Relaxed structures: ScAlN2

One point defect at a time was put into ScAlN2: N vacancy (next to 6 Sc); N interstitial. The perfect cell has 32 atoms. Its lattice was held, and the atoms relaxed.

A neutral N vacancy (next to 6 Sc) in ScAlN2 (R-3m), 32-atom cell, relaxed in r2SCAN (VASP):
{"group": "R-3m", "cell": {"a": 6.064, "c": 29.69}, "sites": [["Al", "6c", 0, 0, 0.1275], ["Al", "18h", 0.002, 0.501, 0.1278], ["N", "3b", 0, 0, 0.5], ["N", "6c", 0, 0, 0.2435], ["N", "9d", 0, 0.5, 0.5], ["N", "9e", 0, 0.5, 0], ["N", "18h", 0.0011, 0.5005, 0.7569], ["Sc", "6c", 0, 0, 0.3771], ["Sc", "18h", 0.0052, 0.5026, 0.3793]]}

A neutral N vacancy (next to 6 Sc) in ScAlN2 (R-3m), 32-atom cell, relaxed in PBE (VASP):
{"group": "R-3m", "cell": {"a": 6.099, "c": 29.811}, "sites": [["Al", "6c", 0, 0, 0.1273], ["Al", "18h", 0.0021, 0.5011, 0.1276], ["N", "3b", 0, 0, 0.5], ["N", "6c", 0, 0, 0.2439], ["N", "9d", 0, 0.5, 0.5], ["N", "9e", 0, 0.5, 0], ["N", "18h", 0.0011, 0.5006, 0.7565], ["Sc", "6c", 0, 0, 0.3768], ["Sc", "18h", 0.0054, 0.5027, 0.3792]]}

A neutral N interstitial in ScAlN2 (R-3m), 32-atom cell, relaxed in r2SCAN (VASP):
{"group": "C2/m", "cell": {"a": 10.504, "b": 6.064, "c": 10.498, "beta": 109.48}, "sites": [["Al", "4i", 0.121, 0, 0.8799], ["Al", "4i", 0.1347, 0.5, 0.8813], ["Al", "8j", 0.1347, 0.2386, 0.1228], ["N", "2a", 0, 0, 0], ["N", "2c", 0, 0, 0.5], ["N", "2d", 0, 0.5, 0.5], ["N", "4e", 0.25, 0.25, 0], ["N", "4f", 0.25, 0.25, 0.5], ["N", "4i", 0.0672, 0.5, 0.0288], ["N", "4i", 0.2405, 0, 0.7578], ["N", "4i", 0.2463, 0, 0.2314], ["N", "8j", 0.0028, 0.2514, 0.7707], ["Sc", "4i", 0.1233, 0, 0.3673], ["Sc", "4i", 0.1237, 0.5, 0.3624], ["Sc", "8j", 0.1244, 0.2494, 0.6312]]}

A neutral N interstitial in ScAlN2 (R-3m), 32-atom cell, relaxed in PBE (VASP):
{"group": "C2/m", "cell": {"a": 10.563, "b": 6.099, "c": 10.542, "beta": 109.51}, "sites": [["Al", "4i", 0.121, 0, 0.8795], ["Al", "4i", 0.1345, 0.5, 0.88], ["Al", "8j", 0.1348, 0.2386, 0.1237], ["N", "2a", 0, 0, 0], ["N", "2c", 0, 0, 0.5], ["N", "2d", 0, 0.5, 0.5], ["N", "4e", 0.25, 0.25, 0], ["N", "4f", 0.25, 0.25, 0.5], ["N", "4i", 0.067, 0.5, 0.028], ["N", "4i", 0.2407, 0, 0.7569], ["N", "4i", 0.2466, 0, 0.2326], ["N", "8j", 0.0027, 0.2515, 0.7698], ["Sc", "4i", 0.1233, 0, 0.3678], ["Sc", "4i", 0.1237, 0.5, 0.3631], ["Sc", "8j", 0.1244, 0.2492, 0.6306]]}
